Relaxed structures: Cs2SnCl6

In Cs2SnCl6, one Sn atom in 4 was replaced by Al or In. All runs used one cell of 36 atoms, in which the atoms and the lattice relaxed.

Al substituting for Sn in Cs2SnCl6 (Fm-3m), 1 in 4, spin-polarized, relaxed in PBE (GPAW):
{"group": "Pm-3m", "cell": {"a": 10.67}, "sites": [["Al", "1a", 0, 0, 0], ["Cl", "6e", 0, 0, 0.219], ["Cl", "6f", 0.2315, 0.5, 0.5], ["Cl", "12h", 0, 0.2679, 0.5], ["Cs", "8g", 0.2484, 0.2484, 0.2484], ["Sn", "3c", 0, 0.5, 0.5]]}

In substituting for Sn in Cs2SnCl6 (Fm-3m), 1 in 4, spin-polarized, relaxed in PBE (GPAW):
{"group": "Pm-3m", "cell": {"a": 10.701}, "sites": [["Cl", "6e", 0, 0, 0.2378], ["Cl", "6f", 0.2308, 0.5, 0.5], ["Cl", "12h", 0, 0.2687, 0.5], ["Cs", "8g", 0.2482, 0.2482, 0.2482], ["In", "1a", 0, 0, 0], ["Sn", "3c", 0, 0.5, 0.5]]}
